Tetragonal Mg5Pd4Sn from first principles

The starting structure is a calculated one from the Alexandria database (agm003642453).

Method
The geometry is from r2SCAN (our DFT code, 500 eV cutoff) under symmetry constraints. Values from PBEsol (our DFT code) and the machine-learned potential SevenNet-l3i5 follow a separate relaxation.

Computing times, on virtual CPUs of a shared AMD EPYC server
Method | k-points | One run
r2SCAN (our DFT code) | 10×10×2 | 64 s on 1 CPU
r2SCAN (VASP) | 10×10×2 | not given
PBEsol (our DFT code) | 10×10×2 | 37 s on 1 CPU
r2SCAN+D3(BJ)-ATM (our DFT code) | 10×10×2 | 37 s on 1 CPU
HSE06 (our DFT code) | 10×10×2 | 82 s on 6 CPUs
SevenNet-l3i5 | n/a | under 1 s on 1 CPU
One run is the wall time to compute the 10-atom cell from scratch, at fixed geometry with those k-points, plus any analysis of its bands, orbitals and charges, which differs between methods.

The density of states is a broadened average over interpolated bands, and can be 20% or more from the value at the Fermi level itself.

Properties
Property | r2SCAN | PBEsol | SevenNet-l3i5
Formation energy (eV/atom) | −0.607 | −0.604 | −0.613
Volume per atom (Å³) | 17.29 | 17.08 | 17.67
Bulk modulus (GPa) | n/a | 81 | 82
Density of states at E_F (states/eV per atom) | 0.31 | 0.33 | n/a
Highest phonon at Γ (cm⁻¹) | n/a | 309 | 262

It has no band gap in r2SCAN. It has none in HSE06 either.

Stability
At 0 K, SevenNet-l3i5 finds no imaginary vibration in a supercell of 40 atoms.

Structure
The crystal is tetragonal, P4/mmm (No. 123), with a = 3.127 Å, c = 17.676 Å. Its sites are Mg 1a (0, 0, 0), 2g (0, 0, 0.1802), 2g (0, 0, 0.3614); Pd 2h (1/2, 1/2, 0.0894), 2h (1/2, 1/2, 0.2716); Sn 1d (1/2, 1/2, 1/2).